Relaxed structures: YB4

In YB4, one B atom in 32 (site 2 of 3) was replaced by Cl, Br or Te. All runs used one cell of 40 atoms, in which the atoms and the lattice relaxed.

Cl substituting for B (site 2 of 3) in YB4 (P4/mbm), 1 in 32, relaxed in r2SCAN (VASP):
{"group": "Imm2", "cell": {"a": 8.167, "b": 10.121, "c": 10.168}, "sites": [["B", "2a", 0, 0, 0.4149], ["B", "2a", 0, 0, 0.5905], ["B", "2b", 0, 0.5, 0.1376], ["B", "4d", 0, 0.0876, 0.9981], ["B", "4d", 0, 0.1396, 0.3192], ["B", "4d", 0, 0.1457, 0.683], ["B", "4d", 0, 0.1792, 0.1425], ["B", "4d", 0, 0.1813, 0.8577], ["B", "4d", 0, 0.314, 0.3566], ["B", "4d", 0, 0.3196, 0.639], ["B", "4d", 0, 0.3458, 0.8069], ["B", "4d", 0, 0.35, 0.1833], ["B", "4d", 0, 0.4108, 0.4969], ["B", "8e", 0.1488, 0.2455, 0.2511], ["B", "8e", 0.1524, 0.251, 0.7502], ["Cl", "2b", 0, 0.5, 0.9051], ["Y", "4c", 0.2343, 0, 0.1704], ["Y", "4c", 0.2451, 0.5, 0.3142], ["Y", "8e", 0.2317, 0.1921, 0.5028]]}

Cl substituting for B (site 2 of 3) in YB4 (P4/mbm), 1 in 32, relaxed in PBEsol (GPAW):
{"group": "Imm2", "cell": {"a": 8.103, "b": 10.052, "c": 10.082}, "sites": [["B", "2a", 0, 0, 0.0902], ["B", "2a", 0, 0, 0.9158], ["B", "2b", 0, 0.5, 0.6313], ["B", "4d", 0, 0.0867, 0.498], ["B", "4d", 0, 0.1393, 0.8191], ["B", "4d", 0, 0.1452, 0.183], ["B", "4d", 0, 0.1784, 0.6417], ["B", "4d", 0, 0.1813, 0.3583], ["B", "4d", 0, 0.3153, 0.8562], ["B", "4d", 0, 0.3205, 0.1394], ["B", "4d", 0, 0.3482, 0.3092], ["B", "4d", 0, 0.3498, 0.6815], ["B", "4d", 0, 0.4116, 0.9967], ["B", "8e", 0.1488, 0.2455, 0.7506], ["B", "8e", 0.152, 0.2513, 0.2505], ["Cl", "2b", 0, 0.5, 0.4112], ["Y", "4c", 0.2359, 0, 0.6718], ["Y", "4c", 0.2466, 0.5, 0.8131], ["Y", "8e", 0.231, 0.1934, 0.0026]]}

Br substituting for B (site 2 of 3) in YB4 (P4/mbm), 1 in 32, relaxed in r2SCAN (VASP):
{"group": "Imm2", "cell": {"a": 8.178, "b": 10.174, "c": 10.204}, "sites": [["B", "2a", 0, 0, 0.0878], ["B", "2a", 0, 0, 0.9134], ["B", "2b", 0, 0.5, 0.6424], ["B", "4d", 0, 0.0875, 0.4983], ["B", "4d", 0, 0.1397, 0.8187], ["B", "4d", 0, 0.1437, 0.1813], ["B", "4d", 0, 0.1783, 0.3562], ["B", "4d", 0, 0.1799, 0.6422], ["B", "4d", 0, 0.314, 0.8567], ["B", "4d", 0, 0.318, 0.1385], ["B", "4d", 0, 0.3406, 0.3053], ["B", "4d", 0, 0.3497, 0.6853], ["B", "4d", 0, 0.4104, 0.9974], ["B", "8e", 0.1489, 0.2456, 0.7509], ["B", "8e", 0.1527, 0.2482, 0.249], ["Br", "2b", 0, 0.5, 0.4164], ["Y", "4c", 0.235, 0, 0.6708], ["Y", "4c", 0.2455, 0.5, 0.8154], ["Y", "8e", 0.2302, 0.1936, 0.002]]}

Br substituting for B (site 2 of 3) in YB4 (P4/mbm), 1 in 32, relaxed in PBEsol (GPAW):
{"group": "Imm2", "cell": {"a": 8.113, "b": 10.111, "c": 10.128}, "sites": [["B", "2a", 0, 0, 0.4142], ["B", "2a", 0, 0, 0.5874], ["B", "2b", 0, 0.5, 0.1395], ["B", "4d", 0, 0.0867, 0.9982], ["B", "4d", 0, 0.1393, 0.3187], ["B", "4d", 0, 0.1431, 0.6811], ["B", "4d", 0, 0.1783, 0.8566], ["B", "4d", 0, 0.1791, 0.1415], ["B", "4d", 0, 0.3147, 0.3566], ["B", "4d", 0, 0.3187, 0.6387], ["B", "4d", 0, 0.3424, 0.8069], ["B", "4d", 0, 0.3492, 0.184], ["B", "4d", 0, 0.4112, 0.4972], ["B", "8e", 0.1489, 0.2454, 0.2506], ["B", "8e", 0.1523, 0.2483, 0.749], ["Br", "2b", 0, 0.5, 0.9208], ["Y", "4c", 0.2365, 0, 0.172], ["Y", "4c", 0.2466, 0.5, 0.3145], ["Y", "8e", 0.2298, 0.1948, 0.5018]]}

Te substituting for B (site 2 of 3) in YB4 (P4/mbm), 1 in 32, relaxed in r2SCAN (VASP):
{"group": "Imm2", "cell": {"a": 8.173, "b": 10.259, "c": 10.229}, "sites": [["B", "2a", 0, 0, 0.0816], ["B", "2a", 0, 0, 0.91], ["B", "2b", 0, 0.5, 0.6342], ["B", "4d", 0, 0.0869, 0.4994], ["B", "4d", 0, 0.1386, 0.178], ["B", "4d", 0, 0.1414, 0.8176], ["B", "4d", 0, 0.1725, 0.3537], ["B", "4d", 0, 0.1823, 0.642], ["B", "4d", 0, 0.3148, 0.1405], ["B", "4d", 0, 0.3152, 0.8579], ["B", "4d", 0, 0.3335, 0.3069], ["B", "4d", 0, 0.3515, 0.6893], ["B", "4d", 0, 0.4103, 0.0001], ["B", "8e", 0.1492, 0.2476, 0.7507], ["B", "8e", 0.1518, 0.2422, 0.2469], ["Te", "2b", 0, 0.5, 0.4227], ["Y", "4c", 0.2374, 0, 0.6745], ["Y", "4c", 0.2444, 0.5, 0.8189], ["Y", "8e", 0.2309, 0.1943, 0.0008]]}

Te substituting for B (site 2 of 3) in YB4 (P4/mbm), 1 in 32, relaxed in PBEsol (GPAW):
{"group": "Imm2", "cell": {"a": 8.107, "b": 10.2, "c": 10.16}, "sites": [["B", "2a", 0, 0, 0.4104], ["B", "2a", 0, 0, 0.5812], ["B", "2b", 0, 0.5, 0.1341], ["B", "4d", 0, 0.0863, 0.9995], ["B", "4d", 0, 0.1381, 0.6778], ["B", "4d", 0, 0.1408, 0.3178], ["B", "4d", 0, 0.1722, 0.8541], ["B", "4d", 0, 0.1816, 0.1414], ["B", "4d", 0, 0.3153, 0.6403], ["B", "4d", 0, 0.3155, 0.3582], ["B", "4d", 0, 0.3343, 0.8077], ["B", "4d", 0, 0.3511, 0.1885], ["B", "4d", 0, 0.4112, 0.5], ["B", "8e", 0.1491, 0.2472, 0.2507], ["B", "8e", 0.1517, 0.2421, 0.7468], ["Te", "2b", 0, 0.5, 0.9242], ["Y", "4c", 0.2377, 0, 0.1756], ["Y", "4c", 0.2445, 0.5, 0.3178], ["Y", "8e", 0.2309, 0.1951, 0.5007]]}
